Relaxed structures: Sn2S3Se

In Sn2S3Se, one S atom in 12 (site 3 of 3) was replaced by N or P. All runs used one cell of 24 atoms, in which the atoms and the lattice relaxed.

N substituting for S (site 3 of 3) in Sn2S3Se (Imm2), 1 in 12, spin-polarized, relaxed in r2SCAN (VASP):
24
Lattice="-7.3726 0 0 0 -7.529 0.052 0 -0.0733 10.4534" pbc="T T T"
S -3.686 -5.684 1.324
S 0 -1.829 1.344
S -3.686 -1.746 1.27
Sn -5.571 -7.49 1.39
Sn -1.802 -7.49 1.39
N 0 -6.282 1.788
Se -5.476 -3.805 3.846
Se -1.896 -3.805 3.846
Sn 0 -5.715 3.905
Sn 0 -1.884 3.904
S -5.566 -0.042 3.922
S -1.807 -0.042 3.922
S 0 -5.593 6.506
S 0 -1.999 6.497
S -3.686 -5.601 6.609
Sn -5.524 -3.802 6.553
Sn -1.848 -3.802 6.553
S -3.686 -1.988 6.588
S -5.48 -3.78 9.143
S -1.893 -3.78 9.143
Se -5.608 -7.523 9.161
Se -1.764 -7.523 9.161
Sn -3.686 -5.631 9.192
Sn -3.686 -1.919 9.161

N substituting for S (site 3 of 3) in Sn2S3Se (Imm2), 1 in 12, spin-polarized, relaxed in PBE (VASP):
24
Lattice="-7.4402 0 0 0 -7.6151 0.0542 0 -0.0765 10.5621" pbc="T T T"
S -3.72 -5.753 1.343
S -3.72 -1.757 1.279
Sn -5.626 -7.575 1.408
Sn -1.814 -7.575 1.408
S 0 -1.854 1.361
N 0 -6.366 1.816
Sn 0 -5.786 3.942
Se -5.522 -3.852 3.886
Se -1.918 -3.852 3.886
Sn 0 -1.908 3.943
S -5.617 -0.051 3.964
S -1.823 -0.051 3.964
S 0 -5.655 6.57
Sn -5.574 -3.847 6.622
Sn -1.866 -3.847 6.622
S 0 -2.028 6.563
S -3.72 -5.663 6.686
S -3.72 -2.015 6.656
S -5.527 -3.819 9.235
S -1.913 -3.819 9.235
Se -5.663 -7.607 9.258
Se -1.777 -7.607 9.258
Sn -3.72 -5.691 9.293
Sn -3.72 -1.938 9.253

P substituting for S (site 3 of 3) in Sn2S3Se (Imm2), 1 in 12, spin-polarized, relaxed in r2SCAN (VASP):
24
Lattice="-7.49 0 0 0 -7.5146 -0.0649 0 0.0911 10.6072" pbc="T T T"
S -3.745 -5.72 1.188
S -3.745 -1.788 1.271
Sn -5.607 0.001 1.312
Sn -1.883 0.001 1.312
P 0 -5.76 1.389
S 0 -1.823 1.407
S -5.69 -7.468 3.882
S -1.8 -7.468 3.882
Sn 0 -5.567 3.982
Se -5.555 -3.671 3.951
Se -1.935 -3.671 3.951
Sn 0 -1.782 3.976
S 0 -5.484 6.551
Sn -5.605 -3.678 6.627
Sn -1.885 -3.678 6.627
S 0 -1.9 6.581
S -3.745 -5.478 6.65
S -3.745 -1.885 6.692
Sn -3.745 -5.57 9.213
S -5.545 -3.71 9.221
S -1.945 -3.71 9.221
Se -5.658 0.042 9.213
Se -1.832 0.042 9.213
Sn -3.745 -1.842 9.259

P substituting for S (site 3 of 3) in Sn2S3Se (Imm2), 1 in 12, spin-polarized, relaxed in PBE (VASP):
24
Lattice="-7.5598 0 0 0 -7.5977 -0.0667 0 0.0936 10.724" pbc="T T T"
S -3.78 -5.786 1.197
S -3.78 -1.797 1.283
Sn -5.664 0.003 1.328
Sn -1.896 0.003 1.328
P 0 -5.824 1.408
S 0 -1.848 1.428
S -5.745 -7.557 3.925
S -1.815 -7.557 3.925
Sn 0 -5.634 4.025
Se -5.605 -3.713 3.995
Se -1.955 -3.713 3.995
Sn 0 -1.802 4.016
S 0 -5.541 6.617
S 0 -1.927 6.648
S -3.78 -5.533 6.728
Sn -5.655 -3.717 6.698
Sn -1.905 -3.717 6.698
S -3.78 -1.905 6.768
Sn -3.78 -5.628 9.316
S -5.593 -3.748 9.318
S -1.967 -3.748 9.318
Se -5.714 0.046 9.316
Se -1.845 0.046 9.316
Sn -3.78 -1.858 9.358
